Relaxed structures: Ta2Nb2AsP3

The amount of Hf in Ta2Nb2AsP3 was varied, by putting it in place of one Nb atom (site 1 of 2) in cells of 32 and 16 atoms. In each cell the atoms and the lattice relaxed.

Ta2Nb2AsP3 (C2), relaxed in PBE (GPAW):
{"group": "C2", "cell": {"a": 4.772, "b": 11.494, "c": 4.772, "beta": 90.67}, "sites": [["As", "2a", 0, 0.0838, 0], ["Nb", "2a", 0, 0.498, 0], ["Nb", "2b", 0, 0.9977, 0.5], ["P", "2b", 0, 0.5818, 0.5], ["P", "4c", 0.2479, 0.3325, 0.2478], ["Ta", "4c", 0.2444, 0.7521, 0.2555]]}

Hf substituting for Nb (site 1 of 2) in Ta2Nb2AsP3 (C2), 12.5% Hf, relaxed in PBE (GPAW):
32
Lattice="-2.41 -5.7706 -4.7915 -2.41 5.7706 -4.7915 9.5619 0 0.0391" pbc="T T T"
P -2.42 -0.941 -7.182
P 2.361 -0.941 -7.163
Nb -0.028 0.029 -7.185
Nb 4.751 0.029 -7.14
P 1.157 -3.84 -5.968
Ta -1.243 -2.903 -6.009
Ta 3.529 -2.901 -5.984
P -1.226 1.933 -5.969
Ta 1.151 2.861 -6.004
Ta 5.927 2.854 -5.974
P 5.919 -3.823 -5.925
P 3.554 1.935 -5.948
Nb -0.026 -5.747 -4.79
Nb 4.753 -5.744 -4.754
As -0.013 -0.978 -4.818
As 4.765 -0.964 -4.761
Nb -2.404 0.023 -4.783
Nb 2.38 0.026 -4.78
As 2.367 4.806 -4.773
As 7.146 4.793 -4.716
P -1.204 -3.838 -3.604
P 3.578 -3.836 -3.587
Ta 1.205 -2.916 -3.56
P 1.213 1.947 -3.609
P 5.976 1.931 -3.567
Ta -1.187 2.868 -3.565
Ta 5.981 -2.909 -3.53
Ta 3.603 2.87 -3.55
P 2.417 -0.962 -2.386
P 7.126 -0.962 -2.356
Hf -0.01 0.019 -2.391
Nb 4.771 0.023 -2.371

Hf substituting for Nb (site 1 of 2) in Ta2Nb2AsP3 (C2), 25% Hf, relaxed in PBE (GPAW):
16
Lattice="-2.395 5.7945 -0.0057 4.7789 0.0001 -4.7797 -4.802 -0.0002 -4.8028" pbc="T T T"
Ta -1.197 2.881 -8.374
Hf -0.017 0.03 -7.186
P 0.02 4.827 -7.189
P -1.243 1.963 -5.967
Ta -3.64 2.881 -6.023
Ta 1.17 2.875 -6.006
Nb -2.406 0.032 -4.798
Nb 2.382 0.02 -4.785
As -2.409 4.815 -4.766
As 2.386 4.814 -4.816
P 1.206 1.939 -3.603
P -3.575 1.957 -3.632
Ta -1.181 2.875 -3.564
Nb -0.005 0.021 -2.397
P -0.041 4.832 -2.394
P -1.213 1.933 -1.183
